Relaxed structures: KCl

Films of KCl with (110) faces were cut to different thicknesses. Each has the bulk's composition, and bare surfaces. The in-plane lattice was held at the bulk's, and all atoms relaxed.

The (110) surface of KCl (Fm-3m), 6.6 Å film, relaxed in r2SCAN (VASP):
6
Lattice="4.4468 0 0 0 6.2887 0 0 0 17.4182" pbc="T T F"
Cl 2.223 0 6.529
K 2.223 3.144 6.574
K 0 0 8.709
Cl 0 3.144 8.709
K 2.223 3.144 10.845
Cl 2.223 0 10.889

The (110) surface of KCl (Fm-3m), 6.6 Å film, relaxed in PBEsol (GPAW):
6
Lattice="4.3961 0 0 0 6.217 0 0 0 17.4182" pbc="T T F"
Cl 2.198 0 6.545
K 2.198 3.108 6.599
K 0 0 8.709
Cl 0 3.108 8.709
K 2.198 3.108 10.819
Cl 2.198 0 10.873

The (110) surface of KCl (Fm-3m), 6.6 Å film, relaxed in LDA (SIESTA):
6
Lattice="4.308 0 0 0 6.0925 0 0 0 17.4182" pbc="T T F"
Cl 2.154 0 6.596
K 2.154 3.046 6.641
K 0 0 8.709
Cl 0 3.046 8.709
Cl 2.154 0 10.823
K 2.154 3.046 10.777

The (110) surface of KCl (Fm-3m), 8.8 Å film, relaxed in r2SCAN (VASP):
8
Lattice="4.4468 0 0 0 6.2887 0 0 0 19.6274" pbc="T T F"
Cl 2.223 0 6.519
K 2.223 3.144 6.589
K 0 0 8.636
Cl 0 3.144 8.683
Cl 2.223 0 10.944
K 2.223 3.144 10.992
K 0 0 13.039
Cl 0 3.144 13.109

The (110) surface of KCl (Fm-3m), 8.8 Å film, relaxed in PBEsol (GPAW):
8
Lattice="4.3961 0 0 0 6.217 0 0 0 19.6274" pbc="T T F"
Cl 2.198 0 6.539
K 2.198 3.108 6.625
K 0 0 8.634
Cl 0 3.108 8.691
Cl 2.198 0 10.936
K 2.198 3.108 10.994
K 0 0 13.003
Cl 0 3.108 13.089

The (110) surface of KCl (Fm-3m), 8.8 Å film, relaxed in LDA (SIESTA):
8
Lattice="4.308 0 0 0 6.0925 0 0 0 19.6274" pbc="T T F"
Cl 2.154 0 6.622
K 2.154 3.046 6.694
K 0 0 8.679
Cl 0 3.046 8.727
Cl 2.154 0 10.9
K 2.154 3.046 10.948
K 0 0 12.933
Cl 0 3.046 13.005

The (110) surface of KCl (Fm-3m), 11.0 Å film, relaxed in r2SCAN (VASP):
10
Lattice="4.4468 0 0 0 6.2887 0 0 0 21.8365" pbc="T T F"
Cl 2.223 0 6.511
K 2.223 3.144 6.566
K 0 0 8.648
Cl 0 3.144 8.671
Cl 2.223 0 10.918
K 2.223 3.144 10.918
K 0 0 13.188
Cl 0 3.144 13.165
Cl 2.223 0 15.326
K 2.223 3.144 15.27

The (110) surface of KCl (Fm-3m), 11.0 Å film, relaxed in PBEsol (GPAW):
10
Lattice="4.3961 0 0 0 6.217 0 0 0 21.8365" pbc="T T F"
Cl 2.198 0 6.541
K 2.198 3.108 6.609
K 0 0 8.659
Cl 0 3.108 8.686
Cl 2.198 0 10.918
K 2.198 3.108 10.918
K 0 0 13.178
Cl 0 3.108 13.15
K 2.198 3.108 15.227
Cl 2.198 0 15.295

The (110) surface of KCl (Fm-3m), 11.0 Å film, relaxed in LDA (SIESTA):
10
Lattice="4.308 0 0 0 6.0925 0 0 0 21.8365" pbc="T T F"
Cl 2.154 0 6.654
K 2.154 3.046 6.71
K 0 0 8.728
Cl 0 3.046 8.752
Cl 2.154 0 10.918
K 2.154 3.046 10.918
K 0 0 13.108
Cl 0 3.046 13.085
K 2.154 3.046 15.127
Cl 2.154 0 15.183

The (110) surface of KCl (Fm-3m), 13.3 Å film, relaxed in r2SCAN (VASP):
12
Lattice="4.4468 0 0 0 6.2887 0 0 0 24.0456" pbc="T T F"
Cl 2.223 0 6.498
K 2.223 3.144 6.561
K 0 0 8.628
Cl 0 3.144 8.663
Cl 2.223 0 10.908
K 2.223 3.144 10.93
K 0 0 13.116
Cl 0 3.144 13.138
Cl 2.223 0 15.382
K 2.223 3.144 15.418
K 0 0 17.484
Cl 0 3.144 17.548

The (110) surface of KCl (Fm-3m), 13.3 Å film, relaxed in PBEsol (GPAW):
12
Lattice="4.3961 0 0 0 6.217 0 0 0 24.0456" pbc="T T F"
Cl 2.198 0 6.533
K 2.198 3.108 6.612
K 0 0 8.643
Cl 0 3.108 8.686
Cl 2.198 0 10.914
K 2.198 3.108 10.942
K 0 0 13.103
Cl 0 3.108 13.131
Cl 2.198 0 15.359
K 2.198 3.108 15.403
K 0 0 17.434
Cl 0 3.108 17.512

The (110) surface of KCl (Fm-3m), 13.3 Å film, relaxed in LDA (SIESTA):
12
Lattice="4.308 0 0 0 6.0925 0 0 0 24.0456" pbc="T T F"
Cl 2.154 0 6.678
K 2.154 3.046 6.744
K 0 0 8.746
Cl 0 3.046 8.784
Cl 2.154 0 10.943
K 2.154 3.046 10.968
K 0 0 13.078
Cl 0 3.046 13.102
Cl 2.154 0 15.262
K 2.154 3.046 15.299
K 0 0 17.302
Cl 0 3.046 17.367
